Relaxed structures: CdCl2

A second layer was laid on a sheet of CdCl2, in different stackings. The atoms and the in-plane lattice relaxed, and the threefold axis kept the layers from sliding.

A sheet of CdCl2, relaxed in PBE+D3(BJ) (Quantum ESPRESSO):
3
Lattice="3.8463 0 0 -1.9231 3.331 0 0 0 15.89" pbc="T T F"
Cl 0 2.221 6.488
Cd 0 0 7.945
Cl 1.923 1.11 9.402

A sheet of CdCl2, two layers, parallel, Cl over Cd, relaxed in PBE+D3(BJ) (Quantum ESPRESSO):
6
Lattice="3.8497 0 0 -1.9248 3.3339 0 0 0 21.8571" pbc="T T F"
Cl 1.925 1.111 6.53
Cd 0 2.223 7.985
Cl 0 0 9.431
Cl 0 2.223 12.426
Cd 0 0 13.872
Cl 1.925 1.111 15.327

A sheet of CdCl2, two layers, parallel, Cl over Cl, relaxed in PBE+D3(BJ) (Quantum ESPRESSO):
6
Lattice="3.8426 0 0 -1.9213 3.3278 0 0 0 22.5571" pbc="T T F"
Cl 1.921 1.109 6.552
Cd 0 2.219 8.011
Cl 0 0 9.466
Cl 0 0 13.091
Cd 1.921 1.109 14.546
Cl 0 2.219 16.005

A sheet of CdCl2, two layers, parallel, Cl over a deeper Cl, relaxed in PBE+D3(BJ) (Quantum ESPRESSO):
6
Lattice="3.849 0 0 -1.9245 3.3334 0 0 0 21.8571" pbc="T T F"
Cl 1.925 1.111 6.54
Cd 0 2.222 7.996
Cl 0 0 9.443
Cl 1.925 1.111 12.414
Cd 0 2.222 13.861
Cl 0 0 15.317

A sheet of CdCl2, two layers, turned 180°, Cl over Cl, relaxed in PBE+D3(BJ) (Quantum ESPRESSO):
6
Lattice="3.8428 0 0 -1.9214 3.3279 0 0 0 22.5571" pbc="T T F"
Cl 1.921 1.109 6.55
Cd 0 2.219 8.008
Cl 0 0 9.464
Cl 0 0 13.093
Cd 0 2.219 14.549
Cl 1.921 1.109 16.007
